Relaxed structures: SnGeN2

Films of SnGeN2 with (010) faces were cut to different thicknesses. Each has the bulk's composition, and bare surfaces. Indices refer to the conventional cell of the ordered crystal (Ima2). The in-plane lattice was held at the bulk's, and all atoms relaxed.

The (010) surface of SnGeN2 (Ima2), 3.8 Å film, relaxed in PBEsol (GPAW):
8
Lattice="5.0983 0 0 0 5.6322 0 0 0 15.215" pbc="T T F"
Sn 1.158 4.224 6.497
N 1.947 1.408 6.683
Ge 3.658 1.408 7.05
N 4.708 0 7.607
N 4.708 2.816 7.607
Ge 3.658 4.224 8.165
N 1.947 4.224 8.532
Sn 1.158 1.408 8.718

The (010) surface of SnGeN2 (Ima2), 7.7 Å film, relaxed in PBEsol (GPAW):
16
Lattice="5.0983 0 0 0 5.6322 0 0 0 19.0613" pbc="T T F"
Sn 1.167 4.224 6.576
N 1.91 1.408 6.66
Ge 3.594 1.408 7.155
N 4.67 2.853 7.576
N 4.67 5.595 7.576
Sn 1.001 1.408 8.572
Ge 3.889 4.224 8.634
N 2.042 4.224 8.689
Ge 1.34 4.224 10.428
N 4.591 4.224 10.373
Sn 3.55 1.408 10.49
N 2.12 2.853 11.485
N 2.12 5.595 11.485
Ge 1.045 1.408 11.906
N 4.459 1.408 12.401
Sn 3.716 4.224 12.485

The (010) surface of SnGeN2 (Ima2), 11.5 Å film, relaxed in PBEsol (GPAW):
24
Lattice="5.0983 0 0 0 5.6322 0 0 0 22.9076" pbc="T T F"
N 1.904 1.408 6.634
Sn 1.157 4.224 6.587
Ge 3.594 1.408 7.105
N 4.656 2.846 7.588
N 4.656 5.602 7.588
Sn 1.013 1.408 8.58
Ge 3.867 4.224 8.628
N 2.023 4.224 8.696
Ge 1.31 4.224 10.434
N 4.565 4.224 10.377
Sn 3.561 1.408 10.517
N 2.106 0 11.454
N 2.106 2.816 11.454
Sn 3.561 4.224 12.39
Ge 1.31 1.408 12.474
N 4.565 1.408 12.531
N 2.023 1.408 14.211
Ge 3.867 1.408 14.28
Sn 1.013 4.224 14.328
N 4.656 0.03 15.32
N 4.656 2.786 15.32
Ge 3.594 4.224 15.802
Sn 1.157 1.408 16.32
N 1.904 4.224 16.274
